Relaxed structures: ScInN2

In ScInN2, one N atom in 16 (next to 2 In and 4 Sc) was replaced by C, O or S. All runs used one cell of 32 atoms, in which the atoms and the lattice relaxed.

C substituting for N (next to 2 In and 4 Sc) in ScInN2 (P4/mmm), 1 in 16, spin-polarized, relaxed in PBE:
{"group": "I4/mmm", "cell": {"a": 9.242, "c": 9.268}, "sites": [["C", "2a", 0, 0, 0], ["In", "4d", 0, 0.5, 0.25], ["In", "4e", 0, 0, 0.2463], ["In", "8f", 0.25, 0.25, 0.25], ["N", "2b", 0, 0, 0.5], ["N", "4c", 0, 0.5, 0], ["N", "8h", 0.2488, 0.2488, 0.5], ["N", "16n", 0, 0.2516, 0.2515], ["Sc", "8i", 0, 0.2515, 0], ["Sc", "8j", 0, 0.2493, 0.5]]}

O substituting for N (next to 2 In and 4 Sc) in ScInN2 (P4/mmm), 1 in 16, spin-polarized, relaxed in PBE:
{"group": "I4/mmm", "cell": {"a": 9.198, "c": 9.334}, "sites": [["In", "4d", 0, 0.5, 0.25], ["In", "4e", 0, 0, 0.2557], ["In", "8f", 0.25, 0.25, 0.25], ["N", "2b", 0, 0, 0.5], ["N", "4c", 0, 0.5, 0], ["N", "8h", 0.2498, 0.2498, 0], ["N", "16n", 0, 0.2483, 0.2476], ["O", "2a", 0, 0, 0], ["Sc", "8i", 0, 0.256, 0], ["Sc", "8j", 0, 0.2488, 0.5]]}

S substituting for N (next to 2 In and 4 Sc) in ScInN2 (P4/mmm), 1 in 16, spin-polarized, relaxed in PBE:
{"group": "I4/mmm", "cell": {"a": 9.306, "c": 9.44}, "sites": [["In", "4d", 0, 0.5, 0.25], ["In", "4e", 0, 0, 0.267], ["In", "8f", 0.25, 0.25, 0.25], ["N", "2b", 0, 0, 0.5], ["N", "4c", 0, 0.5, 0], ["N", "8h", 0.2463, 0.2463, 0.5], ["N", "16n", 0, 0.2511, 0.2499], ["S", "2a", 0, 0, 0], ["Sc", "8i", 0, 0.2696, 0], ["Sc", "8j", 0, 0.2478, 0.5]]}
